Relaxed structures: Mg2Co2Ge

In Mg2Co2Ge, every Ge atom was replaced by Si, Sn or Pb. Each began in the structure of Mg2Co2Ge, and the atoms and the lattice relaxed within its symmetry.

Mg2Co2Ge (P4/mbm), spin-polarized, relaxed in PBEsol:
{"group": "P4/mbm", "cell": {"a": 5.882, "c": 4.195}, "sites": [["Co", "4h", 0.1362, 0.3638, 0.5], ["Ge", "2b", 0, 0, 0.5], ["Mg", "4g", 0.169, 0.669, 0]]}

Mg2Co2Ge (P4/mbm), spin-polarized, relaxed in HSE06 (doubtful):
{"group": "P4/mbm", "cell": {"a": 6.142, "c": 4.224}, "sites": [["Co", "4h", 0.1286, 0.3714, 0.5], ["Ge", "2b", 0, 0, 0.5], ["Mg", "4g", 0.1662, 0.6662, 0]]}

Mg2Co2Si (P4/mbm), relaxed in HSE06:
{"group": "P4/mbm", "cell": {"a": 5.732, "c": 4.201}, "sites": [["Co", "4h", 0.1429, 0.3571, 0.5], ["Mg", "4g", 0.1702, 0.6702, 0], ["Si", "2b", 0, 0, 0.5]]}

Mg2Co2Sn (P4/mbm), spin-polarized, relaxed in r2SCAN (doubtful):
{"group": "P4/mbm", "cell": {"a": 6.365, "c": 4.19}, "sites": [["Co", "4h", 0.1225, 0.3775, 0.5], ["Mg", "4g", 0.1641, 0.6641, 0], ["Sn", "2b", 0, 0, 0.5]]}

Mg2Co2Sn (P4/mbm), spin-polarized, relaxed in HSE06 (doubtful):
{"group": "P4/mbm", "cell": {"a": 6.714, "c": 4.035}, "sites": [["Co", "4h", 0.118, 0.382, 0.5], ["Mg", "4g", 0.1636, 0.6636, 0], ["Sn", "2b", 0, 0, 0.5]]}

Mg2Co2Pb (P4/mbm), spin-polarized, relaxed in r2SCAN (doubtful):
{"group": "P4/mbm", "cell": {"a": 6.547, "c": 4.181}, "sites": [["Co", "4h", 0.1188, 0.3812, 0.5], ["Mg", "4g", 0.1599, 0.6599, 0], ["Pb", "2b", 0, 0, 0.5]]}

Mg2Co2Si (P4/mbm), held on the lattice of Mg2Co2Ge, relaxed in PBEsol:
{"group": "P4/mbm", "cell": {"a": 5.882, "c": 4.195}, "sites": [["Co", "4h", 0.1399, 0.3601, 0.5], ["Mg", "4g", 0.1695, 0.6695, 0], ["Si", "2b", 0, 0, 0.5]]}

Mg2Co2Si (P4/mbm), held on the lattice of Mg2Co2Ge, relaxed in r2SCAN:
{"group": "P4/mbm", "cell": {"a": 5.905, "c": 4.218}, "sites": [["Co", "4h", 0.14, 0.36, 0.5], ["Mg", "4g", 0.1695, 0.6695, 0], ["Si", "2b", 0, 0, 0.5]]}

Mg2Co2Si (P4/mbm), held on the lattice of Mg2Co2Ge, relaxed in HSE06:
{"group": "P4/mbm", "cell": {"a": 6.144, "c": 4.226}, "sites": [["Co", "4h", 0.1469, 0.3531, 0.5], ["Mg", "4g", 0.167, 0.667, 0], ["Si", "2b", 0, 0, 0.5]]}
